Relaxed structures: BeGeAs2

In BeGeAs2, every As atom was replaced by P, Sb or Bi. Each began in the structure of BeGeAs2, and the atoms and the lattice relaxed within its symmetry.

BeGeP2 (R3m), relaxed in LDA (GPAW):
{"group": "R3m", "cell": {"a": 3.641, "c": 17.716}, "sites": [["Be", "3a", 0, 0, 0.0073], ["Ge", "3a", 0, 0, 0.4928], ["P", "3a", 0, 0, 0.365], ["P", "3a", 0, 0, 0.8849]]}

BeGeSb2 (R3m), relaxed in LDA (GPAW):
{"group": "R3m", "cell": {"a": 4.091, "c": 20.02}, "sites": [["Be", "3a", 0, 0, 0.9926], ["Ge", "3a", 0, 0, 0.5067], ["Sb", "3a", 0, 0, 0.1142], ["Sb", "3a", 0, 0, 0.6364]]}

BeGeP2 (R3m), held on the lattice of BeGeAs2, relaxed in LDA (GPAW):
{"group": "R3m", "cell": {"a": 3.792, "c": 18.479}, "sites": [["Be", "3a", 0, 0, 0.0076], ["Ge", "3a", 0, 0, 0.4925], ["P", "3a", 0, 0, 0.3669], ["P", "3a", 0, 0, 0.883]]}
